Relaxed structures: Mn4N3

In Mn4N3, every Mn atom was replaced by Fe, Co, Ni or Cd. Each began in the structure of Mn4N3, and the atoms and the lattice relaxed within its symmetry.

Ni4N3 (I4/mmm), held on the lattice of Mn4N3, relaxed in PBEsol (VASP):
{"group": "I4/mmm", "cell": {"a": 3.961, "c": 7.818}, "sites": [["N", "2a", 0, 0, 0], ["N", "4d", 0, 0.5, 0.25], ["Ni", "4c", 0, 0.5, 0], ["Ni", "4e", 0, 0, 0.2636]]}
